Relaxed structures: MnAl2O4

One point defect at a time was put into MnAl2O4: Al vacancy; Mn vacancy; Al-on-Mn antisite. The perfect cell has 28 atoms. Its lattice was held, and the atoms relaxed.

A neutral Al-on-Mn antisite in MnAl2O4 (Fd-3m), 28-atom cell, spin-polarized, relaxed in r2SCAN (VASP):
{"group": "P-4m2", "cell": {"a": 5.791, "c": 8.189}, "sites": [["Al", "1d", 0, 0, 0.5], ["Al", "4j", 0, 0.2489, 0.8744], ["Al", "4k", 0.2538, 0.5, 0.621], ["Mn", "1b", 0.5, 0.5, 0], ["Mn", "2g", 0, 0.5, 0.2438], ["O", "4j", 0, 0.2151, 0.1084], ["O", "4j", 0, 0.2623, 0.6249], ["O", "4k", 0.2119, 0.5, 0.8475], ["O", "4k", 0.2817, 0.5, 0.392]]}

A neutral Al-on-Mn antisite in MnAl2O4 (Fd-3m), 28-atom cell, spin-polarized, relaxed in PBE (VASP):
{"group": "P-4m2", "cell": {"a": 5.843, "c": 8.263}, "sites": [["Al", "1d", 0, 0, 0.5], ["Al", "4j", 0, 0.2489, 0.8746], ["Al", "4k", 0.2539, 0.5, 0.6212], ["Mn", "1b", 0.5, 0.5, 0], ["Mn", "2g", 0, 0.5, 0.2451], ["O", "4j", 0, 0.2163, 0.1086], ["O", "4j", 0, 0.2622, 0.6253], ["O", "4k", 0.2128, 0.5, 0.8483], ["O", "4k", 0.2815, 0.5, 0.3916]]}
